Crystal record: Sr2CaLaNi8 (R3m)

Sr2CaLaNi8 was built from Ca3LaNi8 (R3m) by replacing 66.7% of the Ca by Sr in an ordered pattern.

Method
Structure relaxed by r2SCAN in the program VASP. Relaxed separately: PBEsol (VASP) and the machine-learned potential SevenNet-0.

Computing times, on virtual CPUs of a shared Intel Xeon server
Method | k-points | One run
r2SCAN (VASP) | 8×8×8 | 4.2 min on 16 CPUs
PBEsol (VASP) | 8×8×8 | 2.4 min on 8 CPUs
SevenNet-0 | n/a | under 1 s on 1 CPU
One run is the wall time to compute the 12-atom cell from scratch, at fixed geometry with those k-points, plus any analysis of its bands, orbitals and charges, which differs between methods.

The properties listed below are for a state with no moment on Ni. The density of states is a broadened average over interpolated bands, and can be 20% or more from the value at the Fermi level itself. The k-mesh alone can make changes of about 3% in the density of states, so its trend here is hardly resolved.

Properties
Property | r2SCAN | PBEsol | SevenNet-0
Formation energy (eV/atom) | −0.051 | −0.114 | −0.126
Volume per atom (Å³) | 16.10 | 15.66 | 16.49
Bulk modulus (GPa) | n/a | n/a | 89
Density of states within 0.4 eV of E_F (states/eV per atom) | 0.73 | 0.75 | n/a

It has no band gap in r2SCAN, and the states at the Fermi level are mainly Ni d.

Stability
At 0 K, SevenNet-0 finds no imaginary vibration in a supercell of 48 atoms. Its r2SCAN energy of mixing from Ca3LaNi8 and Sr3LaNi8 in the R3m structure is +7 meV/atom.

Structure
The crystal is trigonal, R3m (No. 160, hexagonal axes), with a = 5.148 Å, c = 25.254 Å. Its sites are Sr 3a (0, 0, 0.9997), 3a (0, 0, 0.4946); Ca 3a (0, 0, 0.1231); Ni 3a (0, 0, 0.3099), 3a (0, 0, 0.8087), 9b (0.3329, 0.1665, 0.2261), 9b (0.5012, 0.0024, 0.0599); La 3a (0, 0, 0.6211).